Relaxed structures: Sn2S3Se

In Sn2S3Se, every Sn atom was replaced by Ti, Ge, Hf or Pt. Each began in the structure of Sn2S3Se, and the atoms and the lattice relaxed within its symmetry.

Sn2S3Se (P3m1), relaxed in optB88-vdW (CP2K):
{"group": "P3m1", "cell": {"a": 3.801, "c": 11.846}, "sites": [["S", "1b", "1/3", "2/3", 0.0046], ["S", "1b", "1/3", "2/3", 0.4902], ["S", "1c", "2/3", "1/3", 0.2545], ["Se", "1a", 0, 0, 0.7541], ["Sn", "1a", 0, 0, 0.1303], ["Sn", "1c", "2/3", "1/3", 0.6163]]}

Ti2S3Se (P3m1), relaxed in PBE+D3(BJ) (VASP):
{"group": "P3m1", "cell": {"a": 3.386, "c": 11.608}, "sites": [["S", "1b", "1/3", "2/3", 0.0061], ["S", "1b", "1/3", "2/3", 0.4952], ["S", "1c", "2/3", "1/3", 0.2508], ["Se", "1a", 0, 0, 0.7552], ["Ti", "1a", 0, 0, 0.129], ["Ti", "1c", "2/3", "1/3", 0.6137]]}

Ti2S3Se (P3m1), relaxed in optB88-vdW (CP2K):
{"group": "P3m1", "cell": {"a": 3.449, "c": 11.951}, "sites": [["S", "1b", "1/3", "2/3", 0.0115], ["S", "1b", "1/3", "2/3", 0.4986], ["S", "1c", "2/3", "1/3", 0.2478], ["Se", "1a", 0, 0, 0.7497], ["Ti", "1a", 0, 0, 0.13], ["Ti", "1c", "2/3", "1/3", 0.6124]]}

Ge2S3Se (P3m1), relaxed in optB88-vdW (CP2K):
{"group": "P3m1", "cell": {"a": 3.531, "c": 11.795}, "sites": [["Ge", "1a", 0, 0, 0.1299], ["Ge", "1c", "2/3", "1/3", 0.6157], ["S", "1b", "1/3", "2/3", 0.0104], ["S", "1b", "1/3", "2/3", 0.4963], ["S", "1c", "2/3", "1/3", 0.2485], ["Se", "1a", 0, 0, 0.7492]]}

Hf2S3Se (P3m1), relaxed in optB88-vdW (CP2K):
{"group": "P3m1", "cell": {"a": 3.667, "c": 12.013}, "sites": [["Hf", "1a", 0, 0, 0.1294], ["Hf", "1c", "2/3", "1/3", 0.6144], ["S", "1b", "1/3", "2/3", 0.0098], ["S", "1b", "1/3", "2/3", 0.497], ["S", "1c", "2/3", "1/3", 0.2485], ["Se", "1a", 0, 0, 0.751]]}

Pt2S3Se (P3m1), relaxed in optB88-vdW (CP2K):
{"group": "P3m1", "cell": {"a": 3.628, "c": 10.829}, "sites": [["Pt", "1a", 0, 0, 0.1307], ["Pt", "1c", "2/3", "1/3", 0.6151], ["S", "1b", "1/3", "2/3", 0.0163], ["S", "1b", "1/3", "2/3", 0.4993], ["S", "1c", "2/3", "1/3", 0.2446], ["Se", "1a", 0, 0, 0.7441]]}

Pt2S3Se (P3m1), held on the lattice of Sn2S3Se, relaxed in optB88-vdW (CP2K):
{"group": "P3m1", "cell": {"a": 3.801, "c": 11.85}, "sites": [["Pt", "1a", 0, 0, 0.15], ["Pt", "1c", "2/3", "1/3", 0.5964], ["S", "1b", "1/3", "2/3", 0.0521], ["S", "1b", "1/3", "2/3", 0.4966], ["S", "1c", "2/3", "1/3", 0.2478], ["Se", "1a", 0, 0, 0.7071]]}
